Relaxed structures: Co

A uniaxial stress strained pure Co along [1-100]. Positive strain is tensile. The atoms and the rest of the lattice relaxed, so that the only stress is the imposed one.

Co (P63/mmc), spin-polarized, relaxed in mBEEF (VASP):
{"group": "P6_3/mmc", "cell": {"a": 2.456, "c": 4.003}, "sites": [["Co", "2c", "1/3", "2/3", 0.25]]}

Co (P63/mmc), spin-polarized, relaxed in HSEsol (our DFT code):
{"group": "P6_3/mmc", "cell": {"a": 2.435, "c": 4.075}, "sites": [["Co", "2c", "1/3", "2/3", 0.25]]}

Co (P63/mmc), -2% uniaxial strain along [1-100], spin-polarized, relaxed in PBEsol (our DFT code):
{"group": "Cmcm", "cell": {"a": 2.48, "b": 4.172, "c": 3.978}, "sites": [["Co", "4c", 0, 0.33, 0.75]]}

Co (P63/mmc), -2% uniaxial strain along [1-100], spin-polarized, relaxed in r2SCAN (our DFT code):
{"group": "Cmcm", "cell": {"a": 2.51, "b": 4.189, "c": 4.025}, "sites": [["Co", "4c", 0, 0.324, 0.75]]}

Co (P63/mmc), -1% uniaxial strain along [1-100], spin-polarized, relaxed in PBEsol (our DFT code):
{"group": "Cmcm", "cell": {"a": 2.468, "b": 4.215, "c": 3.973}, "sites": [["Co", "4c", 0, 0.3318, 0.75]]}

Co (P63/mmc), -1% uniaxial strain along [1-100], spin-polarized, relaxed in r2SCAN (our DFT code):
{"group": "Cmcm", "cell": {"a": 2.485, "b": 4.232, "c": 4.024}, "sites": [["Co", "4c", 0, 0.3294, 0.75]]}

Co (P63/mmc), +1% uniaxial strain along [1-100], spin-polarized, relaxed in PBEsol (our DFT code):
{"group": "Cmcm", "cell": {"a": 2.448, "b": 4.3, "c": 3.96}, "sites": [["Co", "4c", 0, 0.3348, 0.25]]}

Co (P63/mmc), +1% uniaxial strain along [1-100], spin-polarized, relaxed in mBEEF (VASP):
{"group": "Cmcm", "cell": {"a": 2.44, "b": 4.297, "c": 4.003}, "sites": [["Co", "4c", 0, 0.3397, 0.25]]}

Co (P63/mmc), +1% uniaxial strain along [1-100], spin-polarized, relaxed in r2SCAN (our DFT code):
{"group": "Cmcm", "cell": {"a": 2.456, "b": 4.318, "c": 4.014}, "sites": [["Co", "4c", 0, 0.3363, 0.25]]}

Co (P63/mmc), +2% uniaxial strain along [1-100], spin-polarized, relaxed in PBEsol (our DFT code):
{"group": "Cmcm", "cell": {"a": 2.439, "b": 4.342, "c": 3.953}, "sites": [["Co", "4c", 0, 0.3363, 0.25]]}

Co (P63/mmc), +2% uniaxial strain along [1-100], spin-polarized, relaxed in mBEEF (VASP):
{"group": "Cmcm", "cell": {"a": 2.432, "b": 4.339, "c": 3.996}, "sites": [["Co", "4c", 0, 0.3412, 0.25]]}

Co (P63/mmc), +2% uniaxial strain along [1-100], spin-polarized, relaxed in r2SCAN (our DFT code):
{"group": "Cmcm", "cell": {"a": 2.446, "b": 4.36, "c": 4.009}, "sites": [["Co", "4c", 0, 0.3382, 0.25]]}

Co (P63/mmc), +2% uniaxial strain along [1-100], spin-polarized, relaxed in HSEsol (our DFT code) (doubtful):
{"group": "Cmcm", "cell": {"a": 2.536, "b": 4.302, "c": 4.164}, "sites": [["Co", "4c", 0, 0.3581, 0.75]]}

Co (P63/mmc), +2% uniaxial strain along [1-100], spin-polarized, relaxed in HSE06 (our DFT code) (doubtful):
{"group": "Cmcm", "cell": {"a": 2.479, "b": 4.405, "c": 4.47}, "sites": [["Co", "4c", 0, 0.377, 0.25]]}

Co (P63/mmc), +2% uniaxial strain along [1-100], spin-polarized, relaxed in LDA (CP2K):
{"group": "Cmcm", "cell": {"a": 2.42, "b": 4.307, "c": 3.922}, "sites": [["Co", "4c", 0, 0.3358, 0.25]]}

Co (P63/mmc), +2% uniaxial strain along [1-100], other dimensions held, spin-polarized, relaxed in PBEsol (our DFT code):
{"group": "Cmcm", "cell": {"a": 2.458, "b": 4.342, "c": 3.967}, "sites": [["Co", "4c", 0, 0.3354, 0.25]]}

Co (P63/mmc), +2% uniaxial strain along [1-100], other dimensions held, spin-polarized, relaxed in mBEEF (VASP):
{"group": "Cmcm", "cell": {"a": 2.456, "b": 4.339, "c": 4.003}, "sites": [["Co", "4c", 0, 0.3407, 0.25]]}

Co (P63/mmc), +2% uniaxial strain along [1-100], other dimensions held, spin-polarized, relaxed in r2SCAN (our DFT code):
{"group": "Cmcm", "cell": {"a": 2.468, "b": 4.36, "c": 4.019}, "sites": [["Co", "4c", 0, 0.3371, 0.25]]}

Co (P63/mmc), +2% uniaxial strain along [1-100], other dimensions held, spin-polarized, relaxed in HSE06 (our DFT code) (doubtful):
{"group": "Cmcm", "cell": {"a": 2.493, "b": 4.405, "c": 4.463}, "sites": [["Co", "4c", 0, 0.3764, 0.25]]}
